Pd2Ge2TeSe (P21)

Pd2Ge2TeSe was derived from PtGeTe (P213) by making a 2 + 2 superlattice of Te and Se (001) planes (on the ordered crystal's own axes), then replacing Pt by Pd.

How was it computed?
The geometry is from r2SCAN (VASP, 500 eV cutoff) under symmetry constraints. Single-point runs followed with TASK (VASP). Values from PBEsol (Quantum ESPRESSO) and the machine-learned potential PET-OMat-S follow a separate relaxation.

Computing times, on virtual CPUs of a shared Intel Xeon server
Method | k-points | One run
r2SCAN (VASP) | 6×6×6 | not given
r2SCAN (GPAW) | 6×6×6 | 10 min on 8 CPUs
PBEsol (Quantum ESPRESSO) | 6×6×6 | not given
r2SCAN+rVV10 (VASP) | 6×6×6 | not given
TASK (VASP) | 6×6×6 | not given
HSE06 (VASP) | 3×3×3 | not given
HSE12 (VASP) | 3×3×3 | not given
PET-OMat-S | n/a | under 1 s on 1 CPU
PBEsol+DMFT (w2dynamics) | 6×6×6 | not given
One run is the wall time to compute the 12-atom cell from scratch, at fixed geometry with those k-points, plus any analysis of its bands, orbitals and charges, which differs between methods. DMFT's k-points and times are for primitive cells, which can have fewer atoms, and one run covers its bands and all the iterations of its loop.

TASK is a meta-GGA for band gaps, whose exchange depends strongly on the kinetic energy density, with LDA correlation. The density of states is a broadened average over interpolated bands, and can be 20% or more from the value at the Fermi level itself.

Where are the atoms?
The crystal is monoclinic (P21). Its primitive cell in POSCAR format:
Pd2Ge2TeSe
1.0
6.2177 0 0
0 -6.2081 -0.0141
0 0.0963 -6.209
Ge Se Te Pd
4 2 2 4
Direct
0.3867 0.39 0.6107
0.1211 0.6227 0.1237
0.8867 0.11 0.3893
0.6211 0.8773 0.8763
0.6204 0.6213 0.3788
0.1204 0.8787 0.6212
0.8745 0.3746 0.8752
0.3745 0.1254 0.1248
0.9879 0.984 0.0086
0.5094 0.006 0.5124
0.4879 0.516 0.9914
0.0094 0.494 0.4876

What does the calculation predict?
Method | Formation energy (eV/atom) | Volume per atom (Å³) | Bulk modulus (GPa) | Density of states within 0.4 eV of E_F (states/eV per atom)
r2SCAN | −0.340 | 19.97 | n/a | 0.26
PBEsol | −0.367 | 19.47 | n/a | 0.29
PET-OMat-S | −0.342 | 20.44 | 91 | n/a
TASK | n/a | n/a | n/a | 0.22

It has no band gap in r2SCAN. Dynamical mean-field theory (PBEsol+DMFT in w2dynamics; U = 5.1 eV and J = 0.7 eV on Pd d; a static U of 3 eV on Se p and 2 eV on Te p) describes the paramagnet at 600 K. Such results depend on U and J, and some true Mott insulators stay metals. The paramagnet is a Fermi liquid. It has a mass enhancement of 1.0 and no large unscreened d moment.

What is known of its stability?
At 0 K, PET-OMat-S finds no imaginary vibration at the zone centre.